Relaxed structures: Zn7S5Te2

The amount of I in Zn7S5Te2 was varied, by putting it in place of one Te atom (site 2 of 2) in cells of 42 and 28 atoms. In each cell the atoms and the lattice relaxed.

Zn7S5Te2 (Cm), relaxed in PBEsol:
{"group": "Cm", "cell": {"a": 17.022, "b": 3.935, "c": 9.635, "beta": 111.66}, "sites": [["S", "2a", 0.0671, 0.5, 0.9495], ["S", "2a", 0.1476, 0, 0.6941], ["S", "2a", 0.2778, 0, 0.0923], ["S", "2a", 0.3581, 0.5, 0.8225], ["S", "2a", 0.4353, 0, 0.5481], ["Te", "2a", 0.2212, 0.5, 0.392], ["Te", "2a", 0.4942, 0.5, 0.249], ["Zn", "2a", 0.0762, 0.5, 0.7133], ["Zn", "2a", 0.1434, 0, 0.4533], ["Zn", "2a", 0.2072, 0.5, 0.1132], ["Zn", "2a", 0.2908, 0, 0.858], ["Zn", "2a", 0.3724, 0.5, 0.5911], ["Zn", "2a", 0.409, 0, 0.2904], ["Zn", "2a", 0.5, 0.5, 0.9831]]}

I substituting for Te (site 2 of 2) in Zn7S5Te2 (Cm), 16.7% I, relaxed in r2SCAN:
42
Lattice="-3.5708 0 9.1058 8.5646 -5.9357 0.0336 8.5646 5.9357 0.0336" pbc="T T T"
S 12.995 -1.966 0.874
S 4.451 0 0.857
S 12.995 1.966 0.874
Zn 3.157 -1.968 1.046
Zn 3.157 1.968 1.046
Zn 11.677 0 1.085
Te 7.585 -1.998 2.287
I 16.157 0 2.305
Te 7.585 1.998 2.287
Zn 5.829 -3.832 2.714
Zn 5.977 0 2.68
Zn 5.829 3.832 2.714
Te 2.414 -2.004 3.579
Te 10.953 0 3.619
Te 2.414 2.004 3.579
Zn 9.385 -1.973 4.172
Zn 9.385 1.973 4.172
Zn 0.984 0 4.255
S 5.508 -3.97 5.048
S 5.515 0 5.026
S 5.508 3.97 5.048
Zn 4.272 -1.97 5.421
Zn 12.805 0 5.447
Zn 4.272 1.97 5.421
S 0.049 0 6.34
S 8.62 -1.974 6.353
S 8.62 1.974 6.353
Zn 7.329 -3.942 6.546
Zn 7.311 0 6.549
Zn 7.329 3.942 6.546
S 3.2 -1.978 7.506
S 3.2 1.978 7.506
S 11.753 0 7.55
Zn 1.912 0 7.842
Zn 10.465 -1.992 7.854
Zn 10.465 1.992 7.854
S 6.341 -3.946 8.693
S 6.319 0 8.686
S 6.341 3.946 8.692
Zn 13.694 0 8.815
Zn 5.034 -1.97 8.974
Zn 5.034 1.97 8.974

I substituting for Te (site 2 of 2) in Zn7S5Te2 (Cm), 16.7% I, relaxed in PBEsol:
42
Lattice="-3.5467 0 9.0416 8.5061 -5.8908 0.0332 8.5061 5.8908 0.0332" pbc="T T T"
S 4.42 0 0.85
S 12.905 -1.949 0.869
S 12.905 1.949 0.869
Zn 3.134 -1.954 1.033
Zn 3.134 1.954 1.033
Zn 11.593 0 1.073
Te 7.537 -1.982 2.273
I 16.051 0 2.291
Te 7.537 1.982 2.273
Zn 5.792 -3.81 2.695
Zn 5.927 0 2.661
Zn 5.792 3.81 2.695
Te 2.401 -1.992 3.547
Te 2.401 1.992 3.547
Te 10.882 0 3.591
Zn 9.32 -1.958 4.149
Zn 9.32 1.958 4.149
Zn 0.97 0 4.215
S 5.47 -3.941 5.011
S 5.478 0 4.987
S 5.47 3.941 5.011
Zn 4.244 -1.955 5.381
Zn 12.718 0 5.413
Zn 4.244 1.955 5.381
S 8.562 -1.959 6.316
S 0.052 0 6.297
S 8.562 1.959 6.316
Zn 7.281 -3.915 6.498
Zn 7.263 0 6.5
Zn 7.281 3.915 6.498
S 3.177 -1.963 7.452
S 11.668 0 7.499
S 3.177 1.963 7.452
Zn 10.397 -1.977 7.801
Zn 1.901 0 7.785
Zn 10.397 1.977 7.801
S 6.294 -3.915 8.629
S 6.27 0 8.621
S 6.294 3.915 8.629
Zn 13.593 0 8.766
Zn 4.999 -1.956 8.91
Zn 4.999 1.956 8.91

I substituting for Te (site 2 of 2) in Zn7S5Te2 (Cm), 25% I, relaxed in r2SCAN:
28
Lattice="-0.0049 -7.9669 0.0035 8.6181 -1.9864 -0.0042 -3.6322 3.9773 9.0908" pbc="T T T"
S 4.46 -7.958 0.841
S 4.469 -3.987 0.838
Zn 3.176 -5.966 1.03
Zn 3.183 -1.993 1.031
I 7.614 -5.977 2.232
Te 7.631 -1.991 2.246
Zn 5.879 -8.098 2.693
Zn 5.897 -3.857 2.682
Te 2.368 -5.996 3.554
Te 2.379 -1.975 3.558
Zn 0.809 -0.002 4.144
Zn 0.956 -3.985 4.243
S 5.496 -3.992 4.99
S 5.499 0.011 5.001
Zn 4.246 -5.971 5.382
Zn 4.261 -1.99 5.385
S -0.001 -3.989 6.316
S 0.008 -0.004 6.307
Zn -1.28 -1.989 6.493
Zn -1.279 1.982 6.497
S 3.171 -5.974 7.47
S 3.17 -1.996 7.473
Zn 1.884 -3.994 7.804
Zn 1.888 0.008 7.785
S -2.275 -2.009 8.637
S -2.27 2.003 8.644
Zn -3.475 -0.002 8.715
Zn 5.038 -5.97 8.902

I substituting for Te (site 2 of 2) in Zn7S5Te2 (Cm), 25% I, relaxed in PBEsol:
28
Lattice="0.0008 -7.8909 0.002 8.5518 -1.9736 0.0017 -3.6 3.9436 9.0409" pbc="T T T"
S 4.429 -7.883 0.828
S 4.438 -3.952 0.834
Zn 3.149 -5.911 1.023
Zn 3.157 -1.978 1.024
I 7.565 -5.927 2.225
Te 7.583 -1.972 2.242
Zn 5.827 -8.024 2.68
Zn 5.859 -3.831 2.667
Te 2.367 -5.939 3.531
Te 2.376 -1.954 3.535
Zn 0.808 -0.002 4.129
Zn 0.941 -3.946 4.212
S 5.466 -3.955 4.963
S 5.468 0.008 4.981
Zn 4.224 -5.917 5.353
Zn 4.237 -1.975 5.356
S 0.01 -3.948 6.288
S 0.018 -0.001 6.281
Zn -1.265 -1.967 6.456
Zn -1.266 1.964 6.469
S 3.157 -5.916 7.429
S 3.151 -1.978 7.43
Zn 1.883 0.008 7.749
Zn 1.878 -3.957 7.759
S -2.256 -1.984 8.588
S -2.255 1.986 8.6
Zn 5.088 -1.973 8.697
Zn 5.002 -5.915 8.86
